Computed properties of ZrTiCu4In2 (P4/mmm)

This crystal was built from ScTiCu4In2 (P4/mmm) by replacing Sc by Zr.

We optimised the atoms and lattice with plane-wave r2SCAN in our DFT code, keeping the symmetry. For comparison we relaxed it with the hybrid HSE06 (our DFT code), PBEsol (our DFT code) and the machine-learned potential PET-OMat-S.

Computing times, on virtual CPUs of a shared AMD EPYC server
Method | k-points | One run
r2SCAN (our DFT code) | 9×9×6 | 54 s on 1 CPU
PBEsol (our DFT code) | 9×9×6 | 37 s on 1 CPU
OFR2 (VASP) | 9×9×6 | not given
SCAN (VASP) | 9×9×6 | not given
HSEsol (our DFT code) | 7×7×5 | 51 s on 6 CPUs
HSE06 (our DFT code) | 7×7×5 | 42 s on 6 CPUs
PET-OMat-S | n/a | under 1 s on 1 CPU
One run is the wall time to compute the 8-atom cell from scratch, at fixed geometry with those k-points, plus any analysis of its bands, orbitals and charges, which differs between methods.

The resistivity is only the part that phonons cause in a perfect, ordered crystal, by the Boltzmann equation with harmonic phonons and no thermal expansion. In tests, half of 74 compounds measured 1.1 to 2 times r2SCAN's value, or 1.2 to 2.1 times PBEsol's, in part from their defects. A quarter measured more, carbides often several times as much, and a few about a third less than was computed. The mean over directions is the inverse of the mean conductivity, and is near a polycrystal's value. HSE06 tends to make a metal's bands too wide and its moments too large, so a GGA is often nearer to measurement. The density of states is a broadened average over interpolated bands, and can be 20% or more from the value at the Fermi level itself.

The crystal is tetragonal, P4/mmm (No. 123), with a = 4.442 Å, c = 6.324 Å. Its sites are Zr 1a (0, 0, 0); Ti 1d (1/2, 1/2, 1/2); Cu 4i (0, 1/2, 0.264); In 1b (0, 0, 1/2), 1c (1/2, 1/2, 0).

Property | r2SCAN | HSE06 | PBEsol | PET-OMat-S
Formation energy (eV/atom) | −0.217 | −0.217 | −0.206 | −0.171
Volume per atom (Å³) | 15.60 | 15.78 | 15.31 | 15.97
Resistivity from phonons at 300 K (mean over directions), in μΩ cm | 19.3 | n/a | 19.2 | n/a
Bulk modulus (GPa) | n/a | 124 | 135 | 114
Density of states at E_F (states/eV per atom) | 0.39 | 0.36 | 0.42 | n/a
Shear modulus (GPa) | n/a | 63 | 55 | 47

It has no band gap in r2SCAN. It has none in HSEsol or HSE06 either.

At 0 K, r2SCAN finds no imaginary vibration in a supercell of 144 atoms.